Relaxed structures: SnGeSeTe

Biaxial strain was applied to SnGeSeTe in the (0001) plane. Positive strain is tensile. The atoms and the rest of the lattice relaxed, so that the only stress is the imposed one.

SnGeSeTe (R3m), -3% biaxial strain in the (0001) plane, relaxed in PBEsol (Quantum ESPRESSO):
{"group": "R3m", "cell": {"a": 4.052, "c": 21.567}, "sites": [["Ge", "3a", 0, 0, 0.9847], ["Se", "3a", 0, 0, 0.2341], ["Sn", "3a", 0, 0, 0.4949], ["Te", "3a", 0, 0, 0.7233]]}

SnGeSeTe (R3m), -1.5% biaxial strain in the (0001) plane, relaxed in PBEsol (Quantum ESPRESSO):
{"group": "R3m", "cell": {"a": 4.115, "c": 21.215}, "sites": [["Ge", "3a", 0, 0, 0.9735], ["Se", "3a", 0, 0, 0.7239], ["Sn", "3a", 0, 0, 0.4632], ["Te", "3a", 0, 0, 0.2344]]}

SnGeSeTe (R3m), +1.5% biaxial strain in the (0001) plane, relaxed in PBEsol (Quantum ESPRESSO):
{"group": "R3m", "cell": {"a": 4.24, "c": 20.548}, "sites": [["Ge", "3a", 0, 0, 0.9841], ["Se", "3a", 0, 0, 0.2341], ["Sn", "3a", 0, 0, 0.4949], ["Te", "3a", 0, 0, 0.724]]}

SnGeSeTe (R3m), +3% biaxial strain in the (0001) plane, relaxed in PBEsol (Quantum ESPRESSO):
{"group": "R3m", "cell": {"a": 4.303, "c": 20.226}, "sites": [["Ge", "3a", 0, 0, 0.9741], ["Se", "3a", 0, 0, 0.7239], ["Sn", "3a", 0, 0, 0.463], ["Te", "3a", 0, 0, 0.2339]]}

SnGeSeTe (R3m), +3% biaxial strain in the (0001) plane, other dimensions held, relaxed in PBEsol (Quantum ESPRESSO):
{"group": "R3m", "cell": {"a": 4.303, "c": 20.871}, "sites": [["Ge", "3a", 0, 0, 0.9724], ["Se", "3a", 0, 0, 0.7256], ["Sn", "3a", 0, 0, 0.4619], ["Te", "3a", 0, 0, 0.2351]]}
